Relaxed structures: LiTaS2

In LiTaS2, every S atom was replaced by Se or Te. Each began in the structure of LiTaS2, and the atoms and the lattice relaxed within its symmetry.

LiTaS2 (P63/mmc), relaxed in PBEsol (VASP):
{"group": "P6_3/mmc", "cell": {"a": 3.316, "c": 12.835}, "sites": [["Li", "2a", 0, 0, 0], ["S", "4f", "1/3", "2/3", 0.1278], ["Ta", "2b", 0, 0, 0.25]]}

LiTaS2 (P63/mmc), relaxed in WC (Quantum ESPRESSO):
{"group": "P6_3/mmc", "cell": {"a": 3.324, "c": 12.873}, "sites": [["Li", "2a", 0, 0, 0], ["S", "4f", "1/3", "2/3", 0.128], ["Ta", "2b", 0, 0, 0.25]]}

LiTaS2 (P63/mmc), relaxed in r2SCAN (GPAW):
{"group": "P6_3/mmc", "cell": {"a": 3.352, "c": 12.965}, "sites": [["Li", "2a", 0, 0, 0], ["S", "4f", "1/3", "2/3", 0.1287], ["Ta", "2b", 0, 0, 0.25]]}

LiTaS2 (P63/mmc), relaxed in optB88-vdW (CP2K):
{"group": "P6_3/mmc", "cell": {"a": 3.363, "c": 12.921}, "sites": [["Li", "2a", 0, 0, 0], ["S", "4f", "1/3", "2/3", 0.1275], ["Ta", "2b", 0, 0, 0.25]]}

LiTaSe2 (P63/mmc), relaxed in r2SCAN (GPAW):
{"group": "P6_3/mmc", "cell": {"a": 3.502, "c": 13.629}, "sites": [["Li", "2a", 0, 0, 0], ["Se", "4f", "1/3", "2/3", 0.1283], ["Ta", "2b", 0, 0, 0.25]]}

LiTaSe2 (P63/mmc), relaxed in optB88-vdW (CP2K):
{"group": "P6_3/mmc", "cell": {"a": 3.53, "c": 13.604}, "sites": [["Li", "2a", 0, 0, 0], ["Se", "4f", "1/3", "2/3", 0.1268], ["Ta", "2b", 0, 0, 0.25]]}

LiTaTe2 (P63/mmc), relaxed in WC (Quantum ESPRESSO):
{"group": "P6_3/mmc", "cell": {"a": 3.722, "c": 14.733}, "sites": [["Li", "2a", 0, 0, 0], ["Ta", "2b", 0, 0, 0.25], ["Te", "4f", "1/3", "2/3", 0.1292]]}

LiTaTe2 (P63/mmc), relaxed in optB88-vdW (CP2K):
{"group": "P6_3/mmc", "cell": {"a": 3.827, "c": 14.636}, "sites": [["Li", "2a", 0, 0, 0], ["Ta", "2b", 0, 0, 0.25], ["Te", "4f", "1/3", "2/3", 0.1281]]}

LiTaSe2 (P63/mmc), held on the lattice of LiTaS2, relaxed in PBEsol (VASP):
{"group": "P6_3/mmc", "cell": {"a": 3.316, "c": 12.835}, "sites": [["Li", "2a", 0, 0, 0], ["Se", "4f", "1/3", "2/3", 0.1198], ["Ta", "2b", 0, 0, 0.25]]}

LiTaSe2 (P63/mmc), held on the lattice of LiTaS2, relaxed in r2SCAN (GPAW):
{"group": "P6_3/mmc", "cell": {"a": 3.352, "c": 12.966}, "sites": [["Li", "2a", 0, 0, 0], ["Se", "4f", "1/3", "2/3", 0.1212], ["Ta", "2b", 0, 0, 0.25]]}

LiTaSe2 (P63/mmc), held on the lattice of LiTaS2, relaxed in optB88-vdW (CP2K):
{"group": "P6_3/mmc", "cell": {"a": 3.363, "c": 12.921}, "sites": [["Li", "2a", 0, 0, 0], ["Se", "4f", "1/3", "2/3", 0.1196], ["Ta", "2b", 0, 0, 0.25]]}
